Computed properties of MnPd2Ni6 (C2/m)

This crystal was built from FePd2Ni6 (C2/m) by replacing Fe by Mn.

Structure relaxed by PBEsol in the program Quantum ESPRESSO. Also run on that structure: r2SCAN (VASP). Relaxed separately: the machine-learned potential PET-OMat-S.

Computing times, on virtual CPUs of a shared Intel Xeon server
Method | k-points | One run
PBEsol (Quantum ESPRESSO) | 9×9×6 | 8.1 min on 16 CPUs
r2SCAN (VASP) | 9×9×6 | not given
PET-OMat-S | n/a | under 1 s on 1 CPU
PBEsol+DMFT (w2dynamics) | 10×10×6 | not given
One run is the wall time to compute the 9-atom cell from scratch, at fixed geometry with those k-points, plus any analysis of its bands, orbitals and charges, which differs between methods. DMFT's k-points and times are for primitive cells, which can have fewer atoms, and one run covers its bands and all the iterations of its loop.

The formation energy's elemental references include antiferromagnetic fcc Mn. The density of states is a broadened average over interpolated bands, and can be 20% or more from the value at the Fermi level itself. The spins were started parallel, and another order may lie lower.

The crystal is monoclinic (C2/m). Its primitive cell in JSON:
{"lattice_angstrom": [[5.4033, -1.7832, 0.0085], [5.4033, 1.7832, 0.0085], [-1.7976, 0.0, 5.438]], "species": ["Mn", "Ni", "Ni", "Ni", "Ni", "Ni", "Ni", "Pd", "Pd"], "fractional": [[0.0, 0.0, 0.0], [0.12, 0.12, 0.6803], [0.88, 0.88, 0.3197], [0.2258, 0.2258, 0.3273], [0.7742, 0.7742, 0.6727], [0.329, 0.329, 0.0016], [0.671, 0.671, 0.9984], [0.4422, 0.4422, 0.6682], [0.5578, 0.5578, 0.3318]]}

Property | Method and value
Formation energy (eV/atom) | PBEsol gives −0.013, PET-OMat-S gives −0.034
Spin moment per atom (μB) | PBEsol gives 0.88, r2SCAN gives 0.96
Volume per atom (Å³) | PBEsol gives 11.65, PET-OMat-S gives 12.13
Bulk modulus (GPa) | PET-OMat-S gives 148
Density of states at E_F (states/eV per atom) | PBEsol gives 1.31, r2SCAN gives 0.88

It has no band gap in PBEsol, and the states at the Fermi level are mainly Ni d. Dynamical mean-field theory (PBEsol+DMFT in w2dynamics; U = 6 eV and J = 0.76 eV on Mn d; U = 8.5 eV and J = 0.93 eV on Ni d; U = 5.1 eV and J = 0.7 eV on Pd d) describes the paramagnet at 600 K. Such results depend on U and J. The paramagnet is a metal whose carriers scatter off the localised d electrons of Mn, so no mass enhancement is given. It has unscreened d moments of up to 3.7 μB.

At 0 K, PET-OMat-S finds no imaginary vibration in a supercell of 72 atoms.